Relaxed structures: Mg4STe3

One point defect at a time was put into Mg4STe3: Mg vacancy (site 2 of 4); Mg vacancy (site 3 of 4); H interstitial. The perfect cell has 32 atoms. Its lattice was held, and the atoms relaxed.

A neutral Mg vacancy (site 2 of 4) in Mg4STe3 (P3m1), 32-atom cell, spin-polarized, relaxed in PBE:
{"group": "P3m1", "cell": {"a": 8.935, "c": 14.516}, "sites": [["Mg", "1a", 0, 0, 0.5263], ["Mg", "1a", 0, 0, 0.995], ["Mg", "1c", "2/3", "1/3", 0.2615], ["Mg", "3d", 0.1668, 0.3336, 0.2588], ["Mg", "3d", 0.1673, 0.3346, 0.7289], ["Mg", "3d", 0.5006, 0.0013, 0.9905], ["Mg", "3d", 0.5051, 0.0101, 0.528], ["S", "1c", "2/3", "1/3", 0.5559], ["S", "3d", 0.1664, 0.3329, 0.5611], ["Te", "1a", 0, 0, 0.3296], ["Te", "1a", 0, 0, 0.8015], ["Te", "1c", "2/3", "1/3", 0.0659], ["Te", "3d", 0.0013, 0.5007, 0.3302], ["Te", "3d", 0.1674, 0.3348, 0.0637], ["Te", "3d", 0.5093, 0.0187, 0.7971]]}

A neutral Mg vacancy (site 3 of 4) in Mg4STe3 (P3m1), 32-atom cell, relaxed in PBE:
{"group": "P3m1", "cell": {"a": 8.935, "c": 14.516}, "sites": [["Mg", "1a", 0, 0, 0.5269], ["Mg", "1c", "2/3", "1/3", 0.2588], ["Mg", "1c", "2/3", "1/3", 0.7301], ["Mg", "3d", 0.0005, 0.5002, 0.5247], ["Mg", "3d", 0.0017, 0.5009, 0.9936], ["Mg", "3d", 0.1604, 0.3208, 0.7286], ["Mg", "3d", 0.1665, 0.3329, 0.2563], ["S", "1c", "2/3", "1/3", 0.5612], ["S", "3d", 0.167, 0.3339, 0.5599], ["Te", "1a", 0, 0, 0.3305], ["Te", "1a", 0, 0, 0.8121], ["Te", "1c", "2/3", "1/3", 0.0644], ["Te", "3d", 0.0003, 0.5002, 0.3289], ["Te", "3d", 0.0027, 0.5014, 0.7992], ["Te", "3d", 0.1589, 0.3179, 0.0626]]}

A neutral H interstitial in Mg4STe3 (P3m1), 32-atom cell, spin-polarized, relaxed in PBE:
33
Lattice="4.4677 -7.7383 0 -8.9354 0 0 0 0 -14.516" pbc="T T T"
Mg 0 -2.548 -14.502
Mg -2.061 -6.47 -14.442
Mg 2.061 -6.47 -14.442
Mg -4.468 -2.768 -14.431
H 0 -6.181 -14.084
Te 0 -2.646 -11.674
Te -2.242 -6.515 -11.619
Te 2.242 -6.515 -11.619
Te -4.468 -2.63 -11.628
Mg -2.221 -3.928 -10.619
Mg 2.221 -3.928 -10.619
Mg 0 -0.085 -10.615
Mg -4.468 -0.039 -10.597
S -2.226 -3.915 -8.174
S 2.226 -3.915 -8.174
S -4.468 -0.052 -8.153
S 0 -0.058 -8.173
Mg -2.244 -6.497 -7.657
Mg 2.244 -6.497 -7.657
Mg -4.468 -2.638 -7.661
Mg 0 -2.622 -7.626
Te -2.279 -6.473 -4.832
Te 2.279 -6.473 -4.832
Te -4.468 -2.644 -4.845
Te 0 -2.579 -4.799
Mg -4.468 -0.021 -3.995
Mg -2.222 -3.898 -3.814
Mg 2.222 -3.898 -3.814
Mg 0 -0.026 -3.691
Te -4.468 -0.252 -1.15
Te -2.2 -3.909 -0.998
Te 2.2 -3.909 -0.998
Te -4.468 -7.653 -0.872
